Relaxed structures: Sb6S2Se2Te5

One point defect at a time was put into Sb6S2Se2Te5: Sb-on-Se antisite; Se-on-Sb antisite (next to 1 S). The perfect cell has 30 atoms. Its lattice was held, and the atoms relaxed.

Sb6S2Se2Te5 (P-1), relaxed in rVV10:
{"group": "P-1", "cell": {"a": 4.238, "b": 10.445, "c": 11.169, "alpha": 104.34, "beta": 100.94, "gamma": 90.0}, "sites": [["S", "2i", 0.2387, 0.6765, 0.4776], ["Sb", "2i", 0.0316, 0.7995, 0.0635], ["Sb", "2i", 0.2961, 0.1851, 0.5928], ["Sb", "2i", 0.3584, 0.8086, 0.717], ["Se", "2i", 0.1652, 0.9875, 0.3307], ["Te", "1d", 0.5, 0, 0], ["Te", "2i", 0.1071, 0.3669, 0.214], ["Te", "2i", 0.4277, 0.3714, 0.8554]]}

A neutral Sb-on-Se antisite in Sb6S2Se2Te5 (P-1), 30-atom cell, relaxed in rVV10:
30
Lattice="0 8.4762 0 2.5361 0 -10.1323 -10.9658 -2.119 0.1068" pbc="T T T"
Sb -1.044 0.002 -10.008
Te -8.383 4.223 -10.023
Se -1.157 4.263 -9.982
Sb -5.838 -0.004 -8.212
Sb -2.368 6.499 -8.245
Sb 1.403 0.027 -8.085
Sb -2.481 2.165 -8.084
Sb 1.278 4.252 -8.134
Sb -5.787 4.179 -7.912
S -3.516 0.053 -6.815
S -3.613 3.943 -6.581
Te 0.028 6.394 -6.379
Te -7.104 2.065 -6.334
Te 0.029 2.121 -6.325
Te -6.874 6.359 -6.255
Te -1.315 4.25 -3.849
Te -8.49 -0.038 -3.728
Te -1.472 -0.033 -3.7
Te -8.427 4.242 -3.719
S -4.901 2.24 -3.267
S -4.891 6.243 -3.188
Sb -9.791 2.13 -2.054
Sb -2.62 2.214 -2.072
Sb -9.808 6.361 -1.976
Sb -5.963 4.261 -1.883
Sb -2.616 6.362 -1.788
Sb -6.107 -0.009 -1.675
Se -7.321 6.441 -0.075
Se -7.292 2.03 -0.009
Te -0.004 2.118 -0.027

A neutral Se-on-Sb antisite (next to 1 S) in Sb6S2Se2Te5 (P-1), 30-atom cell, relaxed in rVV10:
30
Lattice="0 8.4762 0 2.5361 0 -10.1323 -10.9658 -2.119 0.1068" pbc="T T T"
Se -1.092 0.021 -9.983
Te -8.288 0.059 -9.923
Se -1.144 4.137 -9.941
Sb -2.372 2.279 -8.311
Sb -5.876 4.199 -8.255
Sb 1.248 0.05 -8.236
Sb -2.454 6.328 -8.172
Sb 1.406 4.283 -7.967
Se -5.699 -0.215 -7.681
S -3.514 4.251 -6.859
S -3.654 -0.274 -6.69
Te 0.006 2.141 -6.385
Te -6.996 6.305 -6.356
Te -0.067 6.424 -6.371
Te -7.13 2.393 -6.169
Te -8.425 0.003 -3.711
Te -1.343 0.016 -3.681
Te -1.444 4.206 -3.723
Te -8.48 4.298 -3.694
S -4.803 1.947 -3.266
S -4.879 6.492 -3.322
Sb -5.951 0.029 -1.982
Sb -9.794 2.121 -1.98
Sb -2.65 6.403 -2.048
Sb -2.574 2.081 -1.849
Sb -9.715 6.389 -1.842
Sb -6.136 4.228 -1.721
Se -7.311 2.199 -0.118
Se -7.286 6.208 -0.121
Te -0.026 6.357 -0.028
